Relaxed structures: VTe2

Sheets with different numbers of layers were taken from layered VTe2, stacked as in the bulk. Each sheet stands free in vacuum, and its atoms and in-plane lattice relaxed.

VTe2 (C2/m), spin-polarized, relaxed in rVV10:
{"group": "C2/m", "cell": {"a": 14.59, "b": 3.64, "c": 9.298, "beta": 110.4}, "sites": [["Te", "4i", 0.0097, 0, 0.3051], ["Te", "4i", 0.1445, 0.5, 0.0172], ["Te", "4i", 0.2064, 0.5, 0.6201], ["V", "2a", 0, 0, 0], ["V", "4i", 0.1407, 0.5, 0.294]]}

VTe2 (C2/m), spin-polarized, relaxed in r2SCAN+D3(BJ) (doubtful):
{"group": "C2/m", "cell": {"a": 14.239, "b": 3.774, "c": 9.053, "beta": 108.3}, "sites": [["Te", "4i", 0.0155, 0, 0.3065], ["Te", "4i", 0.1423, 0.5, 0.0159], ["Te", "4i", 0.2033, 0.5, 0.6271], ["V", "2a", 0, 0, 0], ["V", "4i", 0.149, 0.5, 0.3059]]}

A sheet of VTe2 (C2/m), 1 layer, spin-polarized, relaxed in rVV10:
9
Lattice="3.6879 0 0 -1.8439 9.5736 0 0 0 16.7801" pbc="T T F"
Te 0 2.126 6.661
Te 1.844 5.316 6.675
Te 0 8.515 6.661
V 0 0 8.39
V 1.844 3.173 8.392
V 0 6.401 8.388
Te 1.844 1.059 10.119
Te 0 4.257 10.105
Te 1.844 7.448 10.119

A sheet of VTe2 (C2/m), 1 layer, spin-polarized, relaxed in r2SCAN+D3(BJ):
9
Lattice="3.7618 0 0 -1.8809 9.2357 0 0 0 16.7801" pbc="T T F"
Te 0 2.066 6.68
Te 1.881 5.144 6.687
Te 0 8.225 6.68
V 0 0 8.39
V 1.881 3.07 8.391
V 0 6.166 8.39
Te 1.881 1.011 10.1
Te 0 4.092 10.093
Te 1.881 7.17 10.1

A sheet of VTe2 (C2/m), 2 layers, spin-polarized, relaxed in rVV10 (doubtful):
18
Lattice="3.6107 0 0 -1.8054 9.5533 0 0 0 23.3966" pbc="T T F"
Te 0 2.063 6.475
Te 0 8.539 6.535
Te 1.805 5.292 6.934
V 1.805 2.776 8.321
V 0 0.002 8.368
V 0 6.757 8.449
Te 0 4.255 9.771
Te 1.805 0.983 10.18
Te 1.805 7.502 10.258
Te 1.805 5.114 13.139
Te 0 2.08 13.216
Te 0 8.361 13.625
V 0 5.86 14.948
V 1.805 3.061 15.029
V 0 0.287 15.076
Te 1.805 7.324 16.462
Te 1.805 0.999 16.922
Te 0 4.077 16.861

A sheet of VTe2 (C2/m), 2 layers, spin-polarized, relaxed in r2SCAN+D3(BJ) (doubtful):
18
Lattice="3.6797 0 0 -1.8398 9.544 0 0 0 23.3966" pbc="T T F"
Te 0 2.038 6.635
Te 0 8.47 6.659
Te 1.84 5.247 6.924
V 1.84 2.888 8.401
V 1.84 9.503 8.415
V 0 6.585 8.471
Te 0 4.228 9.903
Te 1.84 0.975 10.159
Te 1.84 7.45 10.205
Te 0 2.085 13.237
Te 1.84 5.154 13.192
Te 0 8.376 13.494
V 0 6.019 14.925
V 0 0.172 14.995
V 1.84 3.101 14.982
Te 1.84 7.357 16.472
Te 0 4.134 16.738
Te 1.84 1.022 16.761
